Relaxed structures: LaSbTe

Films of LaSbTe with (100) faces were cut to different thicknesses. Each has the bulk's composition, and bare surfaces. Indices refer to the conventional cell of the ordered crystal (P4/nmm). The in-plane lattice was held at the bulk's, and all atoms relaxed.

The (100) surface of LaSbTe (P4/nmm), 4.4 Å film, relaxed in PBEsol (VASP):
6
Lattice="4.3617 0 0 0 9.4774 0 0 0 15.1808" pbc="T T F"
Te 0 4.467 5.718
Sb 2.181 9.091 6.69
La 2.181 2.867 7.205
La 0 6.61 7.976
Sb 0 0.387 8.491
Te 2.181 5.011 9.463

The (100) surface of LaSbTe (P4/nmm), 6.5 Å film, relaxed in PBEsol (VASP):
9
Lattice="4.3617 0 0 0 9.4774 0 0 0 17.3617" pbc="T T F"
Te 0 3.677 6.48
Sb 2.181 9.35 6.542
La 0 6.803 6.611
La 2.181 2.71 8.681
Te 2.181 5.985 8.681
Sb 0 9.403 8.681
La 0 6.803 10.751
Sb 2.181 9.35 10.819
Te 0 3.677 10.882

The (100) surface of LaSbTe (P4/nmm), 8.7 Å film, relaxed in PBEsol (VASP):
12
Lattice="4.3617 0 0 0 9.4774 0 0 0 19.5425" pbc="T T F"
Te 0 3.595 6.191
Sb 2.181 9.283 6.609
La 0 6.583 6.884
La 2.181 2.675 8.298
Sb 0 9.383 8.56
Te 2.181 5.958 8.963
Te 0 3.52 10.579
Sb 2.181 0.094 10.983
La 0 6.803 11.245
La 2.181 2.894 12.659
Sb 0 0.195 12.933
Te 2.181 5.882 13.352

The (100) surface of LaSbTe (P4/nmm), 10.9 Å film, relaxed in PBEsol (VASP):
15
Lattice="4.3617 0 0 0 9.4774 0 0 0 21.7234" pbc="T T F"
Te 0 3.638 6.39
Sb 2.181 9.351 6.54
La 0 6.721 6.722
La 2.181 2.687 8.534
Sb 0 9.458 8.607
Te 2.181 5.96 8.782
Sb 2.181 0.076 10.862
Te 0 3.523 10.862
La 0 6.959 10.862
Te 2.181 5.96 12.942
Sb 0 9.458 13.117
La 2.181 2.687 13.189
La 0 6.721 15.001
Sb 2.181 9.351 15.183
Te 0 3.638 15.333
